Relaxed structures: MoCrS4

Biaxial strain was applied to MoCrS4 in the (0001) plane. Positive strain is tensile. The atoms and the rest of the lattice relaxed, so that the only stress is the imposed one.

MoCrS4 (P-6m2), relaxed in PBE+D3(BJ):
{"group": "P-6m2", "cell": {"a": 3.087, "c": 11.974}, "sites": [["Cr", "1e", "2/3", "1/3", 0], ["Mo", "1d", "1/3", "2/3", 0.5], ["S", "2h", "1/3", "2/3", 0.1209], ["S", "2i", "2/3", "1/3", 0.3674]]}

MoCrS4 (P-6m2), -1.2% biaxial strain in the (0001) plane, relaxed in PBE+D3(BJ):
{"group": "P-6m2", "cell": {"a": 3.05, "c": 12.029}, "sites": [["Cr", "1e", "2/3", "1/3", 0], ["Mo", "1d", "1/3", "2/3", 0.5], ["S", "2h", "1/3", "2/3", 0.1212], ["S", "2i", "2/3", "1/3", 0.3668]]}

MoCrS4 (P-6m2), +1.2% biaxial strain in the (0001) plane, relaxed in PBE+D3(BJ):
{"group": "P-6m2", "cell": {"a": 3.124, "c": 11.924}, "sites": [["Cr", "1e", "2/3", "1/3", 0], ["Mo", "1d", "1/3", "2/3", 0.5], ["S", "2h", "1/3", "2/3", 0.1207], ["S", "2i", "2/3", "1/3", 0.3679]]}

MoCrS4 (P-6m2), +2.4% biaxial strain in the (0001) plane, relaxed in PBE+D3(BJ):
{"group": "P-6m2", "cell": {"a": 3.161, "c": 11.865}, "sites": [["Cr", "1e", "2/3", "1/3", 0], ["Mo", "1d", "1/3", "2/3", 0.5], ["S", "2h", "1/3", "2/3", 0.1205], ["S", "2i", "2/3", "1/3", 0.3683]]}

MoCrS4 (P-6m2), +2.4% biaxial strain in the (0001) plane, other dimensions held, relaxed in PBE+D3(BJ):
{"group": "P-6m2", "cell": {"a": 3.161, "c": 11.974}, "sites": [["Cr", "1e", "2/3", "1/3", 0], ["Mo", "1d", "1/3", "2/3", 0.5], ["S", "2h", "1/3", "2/3", 0.1195], ["S", "2i", "2/3", "1/3", 0.3694]]}
